Relaxed structures: NiIn2GeO6

One point defect at a time was put into NiIn2GeO6: Ge-on-Ni antisite; Ni-on-Ge antisite. The perfect cell has 40 atoms. Its lattice was held, and the atoms relaxed.

NiIn2GeO6 (R3), spin-polarized, relaxed in HSE06:
{"group": "R3", "cell": {"a": 5.237, "c": 13.788}, "sites": [["Ge", "3a", 0, 0, 0.4931], ["In", "3a", 0, 0, 0.2805], ["In", "3a", 0, 0, 0.7839], ["Ni", "3a", 0, 0, 0.9996], ["O", "9b", 0.0035, 0.3817, 0.2284], ["O", "9b", 0.0619, 0.693, 0.0688]]}

NiIn2GeO6 (R3), spin-polarized, relaxed in r2SCAN+rVV10:
{"group": "R3", "cell": {"a": 5.236, "c": 13.674}, "sites": [["Ge", "3a", 0, 0, 0.4938], ["In", "3a", 0, 0, 0.2792], ["In", "3a", 0, 0, 0.7822], ["Ni", "3a", 0, 0, 0.999], ["O", "9b", 0.0022, 0.3834, 0.2294], ["O", "9b", 0.0632, 0.6964, 0.0688]]}

A neutral Ge-on-Ni antisite in NiIn2GeO6 (R3), 40-atom cell, spin-polarized, relaxed in HSE06:
{"group": "R3", "cell": {"a": 10.474, "c": 13.788}, "sites": [["Ge", "3a", 0, 0, 0.5059], ["Ge", "3a", 0, 0, 0.9893], ["Ge", "9b", 0.0012, 0.5029, 0.5073], ["In", "3a", 0, 0, 0.2141], ["In", "3a", 0, 0, 0.7177], ["In", "9b", 0.0047, 0.5012, 0.2132], ["In", "9b", 0.1682, 0.3372, 0.0541], ["Ni", "9b", 0.0001, 0.5012, 0.9994], ["O", "9b", 0.0056, 0.313, 0.7694], ["O", "9b", 0.0255, 0.8607, 0.4372], ["O", "9b", 0.0263, 0.6883, 0.9364], ["O", "9b", 0.0287, 0.1848, 0.9263], ["O", "9b", 0.1457, 0.6677, 0.4387], ["O", "9b", 0.1501, 0.0167, 0.5961], ["O", "9b", 0.1538, 0.4681, 0.9328], ["O", "9b", 0.1747, 0.6834, 0.7816]]}

A neutral Ge-on-Ni antisite in NiIn2GeO6 (R3), 40-atom cell, spin-polarized, relaxed in PBEsol:
{"group": "R3", "cell": {"a": 10.497, "c": 13.718}, "sites": [["Ge", "3a", 0, 0, 0.5053], ["Ge", "3a", 0, 0, 0.9928], ["Ge", "9b", 0.0002, 0.5019, 0.5061], ["In", "3a", 0, 0, 0.2194], ["In", "3a", 0, 0, 0.7189], ["In", "9b", 0.0043, 0.5013, 0.2147], ["In", "9b", 0.1684, 0.3378, 0.0554], ["Ni", "9b", 0.166, 0.8322, 0.3333], ["O", "9b", 0.0029, 0.3103, 0.7685], ["O", "9b", 0.0274, 0.861, 0.4357], ["O", "9b", 0.028, 0.6857, 0.9358], ["O", "9b", 0.0296, 0.1847, 0.9284], ["O", "9b", 0.1446, 0.6684, 0.4376], ["O", "9b", 0.1513, 0.4682, 0.933], ["O", "9b", 0.1517, 0.0183, 0.5968], ["O", "9b", 0.1705, 0.1519, 0.1109]]}

A neutral Ge-on-Ni antisite in NiIn2GeO6 (R3), 40-atom cell, spin-polarized, relaxed in r2SCAN:
{"group": "R3", "cell": {"a": 10.492, "c": 13.773}, "sites": [["Ge", "3a", 0, 0, 0.5053], ["Ge", "3a", 0, 0, 0.9892], ["Ge", "9b", 0.0012, 0.5032, 0.5069], ["In", "3a", 0, 0, 0.2153], ["In", "3a", 0, 0, 0.718], ["In", "9b", 0.0047, 0.501, 0.2138], ["In", "9b", 0.168, 0.3373, 0.0547], ["Ni", "9b", 0.1654, 0.8321, 0.3331], ["O", "9b", 0.0053, 0.3118, 0.769], ["O", "9b", 0.0266, 0.8613, 0.4365], ["O", "9b", 0.0266, 0.6876, 0.9366], ["O", "9b", 0.029, 0.1837, 0.9267], ["O", "9b", 0.1453, 0.6682, 0.4383], ["O", "9b", 0.151, 0.018, 0.5961], ["O", "9b", 0.1525, 0.4675, 0.9329], ["O", "9b", 0.1746, 0.1575, 0.1144]]}

A neutral Ge-on-Ni antisite in NiIn2GeO6 (R3), 40-atom cell, spin-polarized, relaxed in r2SCAN+rVV10:
{"group": "R3", "cell": {"a": 10.471, "c": 13.674}, "sites": [["Ge", "3a", 0, 0, 0.5049], ["Ge", "3a", 0, 0, 0.9901], ["Ge", "9b", 0.0012, 0.5032, 0.5067], ["In", "3a", 0, 0, 0.2164], ["In", "3a", 0, 0, 0.7186], ["In", "9b", 0.0048, 0.501, 0.2149], ["In", "9b", 0.1679, 0.3376, 0.0555], ["Ni", "9b", 0.1654, 0.832, 0.3333], ["O", "9b", 0.0051, 0.311, 0.7684], ["O", "9b", 0.027, 0.6874, 0.9365], ["O", "9b", 0.0273, 0.8617, 0.4359], ["O", "9b", 0.0292, 0.1839, 0.927], ["O", "9b", 0.145, 0.6684, 0.4379], ["O", "9b", 0.1513, 0.0188, 0.5958], ["O", "9b", 0.152, 0.4675, 0.9327], ["O", "9b", 0.1742, 0.1567, 0.1136]]}

A neutral Ni-on-Ge antisite in NiIn2GeO6 (R3), 40-atom cell, spin-polarized, relaxed in HSE06:
{"group": "R3", "cell": {"a": 10.474, "c": 13.788}, "sites": [["Ge", "9b", 0.0001, 0.4998, 0.5068], ["In", "3a", 0, 0, 0.2163], ["In", "3a", 0, 0, 0.7197], ["In", "9b", 0.002, 0.5014, 0.2152], ["In", "9b", 0.1672, 0.3353, 0.0535], ["Ni", "3a", 0, 0, 0.0001], ["Ni", "3a", 0, 0, 0.5113], ["Ni", "9b", 0.0008, 0.5014, 0.0003], ["O", "9b", 0.0015, 0.8103, 0.7711], ["O", "9b", 0.002, 0.3099, 0.7702], ["O", "9b", 0.0234, 0.8588, 0.4393], ["O", "9b", 0.0298, 0.1847, 0.9309], ["O", "9b", 0.0316, 0.6853, 0.9318], ["O", "9b", 0.1479, 0.0149, 0.5973], ["O", "9b", 0.1524, 0.4691, 0.9307], ["O", "9b", 0.1684, 0.145, 0.1052]]}

A neutral Ni-on-Ge antisite in NiIn2GeO6 (R3), 40-atom cell, spin-polarized, relaxed in PBEsol:
{"group": "R3", "cell": {"a": 10.497, "c": 13.718}, "sites": [["Ge", "9b", 0.001, 0.5008, 0.5059], ["In", "3a", 0, 0, 0.2177], ["In", "3a", 0, 0, 0.7177], ["In", "9b", 0.0038, 0.5008, 0.2176], ["In", "9b", 0.1673, 0.8316, 0.0551], ["Ni", "3a", 0, 0, 0.0004], ["Ni", "3a", 0, 0, 0.5075], ["Ni", "9b", 0.0016, 0.5017, 0.0018], ["O", "9b", 0.0003, 0.3087, 0.7695], ["O", "9b", 0.0306, 0.1832, 0.9321], ["O", "9b", 0.0307, 0.6825, 0.9322], ["O", "9b", 0.031, 0.8585, 0.4347], ["O", "9b", 0.1431, 0.6673, 0.4369], ["O", "9b", 0.1505, 0.4687, 0.9319], ["O", "9b", 0.1558, 0.023, 0.5985], ["O", "9b", 0.1668, 0.1429, 0.1043]]}

A neutral Ni-on-Ge antisite in NiIn2GeO6 (R3), 40-atom cell, spin-polarized, relaxed in r2SCAN:
{"group": "R3", "cell": {"a": 10.492, "c": 13.773}, "sites": [["Ge", "9b", 0.0005, 0.5003, 0.5065], ["In", "3a", 0, 0, 0.2171], ["In", "3a", 0, 0, 0.7189], ["In", "9b", 0.0027, 0.5011, 0.2164], ["In", "9b", 0.1675, 0.3352, 0.0542], ["Ni", "3a", 0, 0, 0.0005], ["Ni", "3a", 0, 0, 0.5096], ["Ni", "9b", 0.0013, 0.5017, 0.0013], ["O", "9b", 0.001, 0.8098, 0.7708], ["O", "9b", 0.0017, 0.3093, 0.77], ["O", "9b", 0.0272, 0.8588, 0.4368], ["O", "9b", 0.0304, 0.1841, 0.9312], ["O", "9b", 0.0314, 0.6841, 0.9318], ["O", "9b", 0.1513, 0.4686, 0.9311], ["O", "9b", 0.1521, 0.0191, 0.5979], ["O", "9b", 0.168, 0.1439, 0.1049]]}

A neutral Ni-on-Ge antisite in NiIn2GeO6 (R3), 40-atom cell, spin-polarized, relaxed in r2SCAN+rVV10:
{"group": "R3", "cell": {"a": 10.471, "c": 13.674}, "sites": [["Ge", "9b", 0.0005, 0.5003, 0.5063], ["In", "3a", 0, 0, 0.2182], ["In", "3a", 0, 0, 0.7196], ["In", "9b", 0.0028, 0.5011, 0.2175], ["In", "9b", 0.1676, 0.3354, 0.0551], ["Ni", "3a", 0, 0, 0.0008], ["Ni", "3a", 0, 0, 0.5093], ["Ni", "9b", 0.0012, 0.5016, 0.0014], ["O", "9b", 0.0007, 0.8092, 0.7703], ["O", "9b", 0.0015, 0.3086, 0.7694], ["O", "9b", 0.0279, 0.8593, 0.4363], ["O", "9b", 0.0306, 0.1838, 0.9312], ["O", "9b", 0.0316, 0.6839, 0.9318], ["O", "9b", 0.1507, 0.4683, 0.9309], ["O", "9b", 0.1526, 0.0199, 0.5977], ["O", "9b", 0.1678, 0.1435, 0.1045]]}
